Relaxed structures: BaCe2ZnS5

One point defect at a time was put into BaCe2ZnS5: Ce-on-Ba antisite; Ba-on-Ce antisite. The perfect cell has 36 atoms. Its lattice was held, and the atoms relaxed.

A neutral Ba-on-Ce antisite in BaCe2ZnS5 (I4/mcm), 36-atom cell, spin-polarized, relaxed in PBEsol:
{"group": "Amm2", "cell": {"a": 10.913, "b": 13.502, "c": 10.913}, "sites": [["Ba", "2b", 0.5, 0, 0.4037], ["Ba", "8f", 0.2494, 0.2472, 0.4992], ["Ce", "2a", 0, 0, 0.5928], ["Ce", "2a", 0, 0, 0.9085], ["Ce", "2b", 0.5, 0, 0.0893], ["Ce", "4c", 0.1584, 0, 0.2495], ["Ce", "4c", 0.3419, 0, 0.7531], ["S", "4c", 0.2398, 0, 0.5033], ["S", "4c", 0.2491, 0, 0.9982], ["S", "4d", 0, 0.1339, 0.4003], ["S", "4d", 0, 0.1343, 0.0977], ["S", "4e", 0.5, 0.1342, 0.6094], ["S", "4e", 0.5, 0.1367, 0.9078], ["S", "8f", 0.1507, 0.1335, 0.7516], ["S", "8f", 0.34, 0.1396, 0.2392], ["Zn", "4d", 0, 0.2499, 0.2495], ["Zn", "4e", 0.5, 0.2472, 0.2539]]}
